Relaxed structures: Mg3H4Se5

One point defect at a time was put into Mg3H4Se5: H vacancy (site 2 of 2); H interstitial; Cu interstitial. The perfect cell has 36 atoms. Its lattice was held, and the atoms relaxed.

Mg3H4Se5 (P-3m1), relaxed in PBE+D3(BJ) (VASP):
{"group": "P-3m1", "cell": {"a": 4.064, "c": 15.12}, "sites": [["H", "2d", "1/3", "2/3", 0.1843], ["H", "2d", "1/3", "2/3", 0.7848], ["Mg", "1a", 0, 0, 0], ["Mg", "2d", "1/3", "2/3", 0.3966], ["Se", "1b", 0, 0, 0.5], ["Se", "2d", "1/3", "2/3", 0.0865], ["Se", "2d", "1/3", "2/3", 0.6868]]}

A neutral H vacancy (site 2 of 2) in Mg3H4Se5 (P-3m1), 36-atom cell, spin-polarized, relaxed in PBE+D3(BJ) (VASP):
35
Lattice="3.5195 6.096 0 7.0391 0 0 0 0 -15.1205" pbc="T T T"
Se 5.785 2.06 -13.796
Se 9.401 4.148 -13.796
Se 5.918 6.006 -13.835
H 5.92 6.002 -12.352
H 5.978 2.198 -12.331
H 9.185 4.05 -12.331
H 4.764 0.13 -11.881
H 4.545 4.067 -11.881
H 1.249 1.9 -11.823
Se 4.701 4.058 -10.407
Se 8.213 6.086 -10.407
Se 1.176 2.027 -10.348
Mg 5.834 1.998 -9.108
Mg 2.392 4.075 -9.108
Mg 5.869 6.091 -9.105
Se 7.028 4.082 -7.604
Se 3.579 2.016 -7.533
Se 3.504 6.036 -7.533
Mg 8.201 2.052 -6.029
Mg 4.708 4.046 -5.935
Mg 8.22 6.074 -5.935
Se 2.33 0.028 -4.737
Se 5.901 2.028 -4.694
Se 2.332 4.032 -4.694
H 2.193 0.266 -3.274
H 6.419 2.074 -3.287
H 9.073 3.606 -3.287
H 4.791 0.138 -2.763
H 4.525 4.048 -2.763
Se 1.177 2.025 -1.588
Se 4.695 0.036 -1.284
Se 4.661 4.079 -1.284
Mg 7.135 3.898 -0.103
Mg 7.119 0.18 -0.04
Mg 3.323 2.053 -0.04

A neutral H interstitial in Mg3H4Se5 (P-3m1), 36-atom cell, relaxed in PBE+D3(BJ) (VASP):
37
Lattice="3.5195 6.096 0 7.0391 0 0 0 0 -15.1205" pbc="T T T"
Mg 3.282 2.035 -15.064
Se 5.824 2.031 -13.841
Se 9.202 4.081 -13.793
Se 5.68 6.08 -13.798
H 6.427 2.03 -12.457
H 1.791 0.398 -12.404
H 8.826 3.653 -12.406
H 3.808 2.03 -12.265
H 3.24 2.03 -11.769
H 4.596 4.145 -11.715
H 8.12 6.014 -11.715
Se 7.992 2.029 -10.68
Se 4.566 4.122 -10.232
Se 8.087 6.036 -10.232
Mg 2.095 0.231 -9.178
Mg 9.133 3.829 -9.179
Mg 5.903 2.032 -9.14
Se 6.932 0.028 -7.485
Se 3.383 2.033 -7.483
Se 6.932 4.039 -7.487
Mg 4.589 4.09 -5.981
Mg 8.107 6.074 -5.981
Mg 8.068 2.034 -5.943
Se 5.729 2.034 -4.678
Se 9.279 4.073 -4.68
Se 5.76 6.091 -4.679
H 5.779 2.037 -3.196
H 9.245 4.207 -3.204
H 5.73 5.946 -3.204
H 1.241 2.029 -2.958
H 4.455 0.111 -2.742
H 4.451 3.955 -2.742
Se 8.115 2.036 -1.486
Se 4.548 0.03 -1.265
Se 4.548 4.039 -1.265
Mg 6.962 0.073 -0.079
Mg 6.962 3.996 -0.072

A neutral Cu interstitial in Mg3H4Se5 (P-3m1), 36-atom cell, relaxed in PBE+D3(BJ) (VASP):
{"group": "P3", "cell": {"a": 7.039, "c": 15.12}, "sites": [["Cu", "1a", 0, 0, 0.3302], ["H", "3d", 0.0692, 0.3375, 0.783], ["H", "3d", 0.085, 0.3425, 0.1729], ["H", "3d", 0.4114, 0.3273, 0.8145], ["H", "3d", 0.549, 0.3198, 0.2422], ["Mg", "1a", 0, 0, 0.9912], ["Mg", "1b", "1/3", "2/3", 0.9892], ["Mg", "1c", "2/3", "1/3", 0.0096], ["Mg", "3d", 0.016, 0.6806, 0.6066], ["Mg", "3d", 0.3733, 0.0223, 0.4031], ["Se", "1a", 0, 0, 0.4977], ["Se", "1b", "1/3", "2/3", 0.4932], ["Se", "1c", "2/3", "1/3", 0.5153], ["Se", "3d", 0.0161, 0.3347, 0.0796], ["Se", "3d", 0.3374, 0.004, 0.69], ["Se", "3d", 0.3429, 0.332, 0.9068], ["Se", "3d", 0.3469, 0.331, 0.2968]]}
